Computed properties of CdGePSb (R3m)

The starting structure is that of AlP (F-43m), with Al replaced by equal parts of Cd and Ge and half of the P replaced by Sb in one ordered arrangement.

How was it computed?
PBEsol: plane-wave DFT (VASP), gave the structure
PET-OMAD-S: machine-learned potential, relaxed for itself

Computing times, on virtual CPUs of a shared server
Method | k-points | One run
PBEsol (VASP) | 11×11×11 | 2.4 min on 1 CPU
r2SCAN (VASP) | 11×11×11 | 3.1 min on 2 CPUs
PET-OMAD-S | n/a | under 1 s on 1 CPU
One run is the wall time to compute the 4-atom cell from scratch, at fixed geometry with those k-points, plus any analysis of its bands, orbitals and charges, which differs between methods.

A machine-learned potential finds that this structure, once disturbed, distorts and gains at least 93 meV per atom. The density of states is a broadened average over interpolated bands, and can be 20% or more from the value at the Fermi level itself. The formation energy's elemental references include orthorhombic P. The Fermi velocity is from interpolated bands, which at times puts it 10 to 20% too low.

Where are the atoms?
The crystal is trigonal, R3m (No. 160, hexagonal axes), with a = 4.150 Å, c = 21.573 Å. Its sites are P 3a (0, 0, 0.3721); Ge 3a (0, 0, 0.0059); Cd 3a (0, 0, 0.4883); Sb 3a (0, 0, 0.8837).

What is known of its stability?
At 0 K, PET-OMAD-S finds it unstable against strain. In PBEsol it is unstable against its elements.

What does the calculation predict?
Formation energy (eV/atom): PBEsol gives 0.212, PET-OMAD-S gives 0.193
Volume per atom (Å³): PBEsol gives 26.82, PET-OMAD-S gives 26.59
Density of states at E_F (states/eV per atom): PBEsol gives 0.54
Mean Fermi velocity (10⁵ m/s): PBEsol gives 3.9

It has no band gap in PBEsol. Local-orbital RPBE in the program SIESTA disagrees on the volume per atom, giving 29.77 Å³.